Relaxed structures: BaCa2Mg

Films of BaCa2Mg with (110) faces were cut to different thicknesses. Each has the bulk's composition, and bare surfaces. Indices refer to the conventional cell of the ordered crystal (P4/mmm). The in-plane lattice was held at the bulk's, and all atoms relaxed.

BaCa2Mg (P4/mmm), relaxed in PBEsol:
{"group": "P4/mmm", "cell": {"a": 3.948, "c": 10.225}, "sites": [["Ba", "1a", 0, 0, 0], ["Ca", "2h", 0.5, 0.5, 0.3075], ["Mg", "1b", 0, 0, 0.5]]}

BaCa2Mg (P4/mmm), relaxed in r2SCAN+SOC:
{"group": "P4/mmm", "cell": {"a": 4.014, "c": 10.552}, "sites": [["Ba", "1a", 0, 0, 0], ["Ca", "2h", 0.5, 0.5, 0.3117], ["Mg", "1b", 0, 0, 0.5]]}

The (110) surface of BaCa2Mg (P4/mmm), 5.5 Å film, relaxed in r2SCAN:
8
Lattice="10.5613 0 0 0 5.6743 0 0 0 15.7743" pbc="T T F"
Ba 0 2.837 6.231
Ca 3.221 0 6.602
Ca 7.34 0 6.602
Mg 5.281 2.837 6.637
Mg 5.281 0 9.137
Ca 3.221 2.837 9.172
Ca 7.34 2.837 9.172
Ba 0 0 9.543

The (110) surface of BaCa2Mg (P4/mmm), 5.5 Å film, relaxed in PBEsol:
8
Lattice="10.2255 0 0 0 5.5828 0 0 0 15.7743" pbc="T T F"
Ba 0 2.791 6.271
Ca 3.08 0 6.603
Ca 7.146 0 6.603
Mg 5.113 2.791 6.66
Mg 5.113 0 9.115
Ca 3.08 2.791 9.171
Ca 7.146 2.791 9.171
Ba 0 0 9.503

The (110) surface of BaCa2Mg (P4/mmm), 5.5 Å film, relaxed in r2SCAN+SOC:
8
Lattice="10.5546 0 0 0 5.6751 0 0 0 15.7743" pbc="T T F"
Ba 0 2.838 6.231
Ca 3.218 0 6.601
Ca 7.337 0 6.601
Mg 5.277 2.838 6.636
Mg 5.277 0 9.138
Ca 3.218 2.838 9.173
Ca 7.337 2.838 9.173
Ba 0 0 9.544

The (110) surface of BaCa2Mg (P4/mmm), 8.3 Å film, relaxed in r2SCAN:
12
Lattice="10.5613 0 0 0 5.6743 0 0 0 18.5485" pbc="T T F"
Ba 0 2.837 6.021
Ca 3.255 0 6.62
Ca 7.307 0 6.62
Mg 5.281 2.837 6.831
Ba 0 0 9.274
Mg 5.281 0 9.274
Ca 3.033 2.837 9.274
Ca 7.529 2.837 9.274
Mg 5.281 2.837 11.717
Ca 3.255 0 11.928
Ca 7.307 0 11.928
Ba 0 2.837 12.528

The (110) surface of BaCa2Mg (P4/mmm), 8.3 Å film, relaxed in PBEsol:
12
Lattice="10.2255 0 0 0 5.5828 0 0 0 18.5485" pbc="T T F"
Ba 0 2.791 6.093
Ca 3.113 0 6.663
Ca 7.112 0 6.663
Mg 5.113 2.791 6.922
Ba 0 0 9.274
Mg 5.113 0 9.274
Ca 2.844 2.791 9.274
Ca 7.382 2.791 9.274
Mg 5.113 2.791 11.626
Ca 3.113 0 11.886
Ca 7.112 0 11.886
Ba 0 2.791 12.456

The (110) surface of BaCa2Mg (P4/mmm), 8.3 Å film, relaxed in r2SCAN+SOC:
12
Lattice="10.5546 0 0 0 5.6751 0 0 0 18.5485" pbc="T T F"
Ba 0 2.838 6.021
Ca 3.252 0 6.617
Ca 7.302 0 6.617
Mg 5.277 2.838 6.827
Ba 0 0 9.274
Mg 5.277 0 9.274
Ca 3.032 2.838 9.274
Ca 7.523 2.838 9.274
Mg 5.277 2.838 11.721
Ca 3.252 0 11.932
Ca 7.302 0 11.932
Ba 0 2.838 12.527

The (110) surface of BaCa2Mg (P4/mmm), 11.1 Å film, relaxed in r2SCAN:
16
Lattice="10.5613 0 0 0 5.6743 0 0 0 21.3228" pbc="T T F"
Ba 0 2.837 5.97
Ca 3.292 0 6.566
Ca 7.269 0 6.566
Mg 5.281 2.837 6.686
Ba 0 0 9.138
Mg 5.281 0 9.277
Ca 3.188 2.837 9.278
Ca 7.374 2.837 9.278
Ca 3.188 0 12.045
Ca 7.374 0 12.045
Mg 5.281 2.837 12.046
Ba 0 2.837 12.185
Mg 5.281 0 14.637
Ca 3.292 2.837 14.757
Ca 7.269 2.837 14.757
Ba 0 0 15.352

The (110) surface of BaCa2Mg (P4/mmm), 11.1 Å film, relaxed in PBEsol:
16
Lattice="10.2255 0 0 0 5.5828 0 0 0 21.3228" pbc="T T F"
Ba 0 2.791 6.101
Ca 3.152 0 6.642
Ca 7.074 0 6.642
Mg 5.113 2.791 6.77
Ba 0 0 9.187
Mg 5.113 0 9.318
Ca 3.025 2.791 9.3
Ca 7.201 2.791 9.3
Ca 3.025 0 12.023
Ca 7.201 0 12.023
Mg 5.113 2.791 12.005
Ba 0 2.791 12.136
Mg 5.113 0 14.553
Ca 3.152 2.791 14.68
Ca 7.074 2.791 14.68
Ba 0 0 15.222

The (110) surface of BaCa2Mg (P4/mmm), 11.1 Å film, relaxed in r2SCAN+SOC:
16
Lattice="10.5546 0 0 0 5.6751 0 0 0 21.3228" pbc="T T F"
Ba 0 2.838 5.969
Ca 3.29 0 6.563
Ca 7.264 0 6.563
Mg 5.277 2.838 6.678
Ba 0 0 9.137
Mg 5.277 0 9.279
Ca 3.186 2.838 9.276
Ca 7.368 2.838 9.276
Ca 3.186 0 12.047
Ca 7.368 0 12.047
Mg 5.277 2.838 12.043
Ba 0 2.838 12.186
Mg 5.277 0 14.645
Ca 3.29 2.838 14.76
Ca 7.264 2.838 14.76
Ba 0 0 15.354
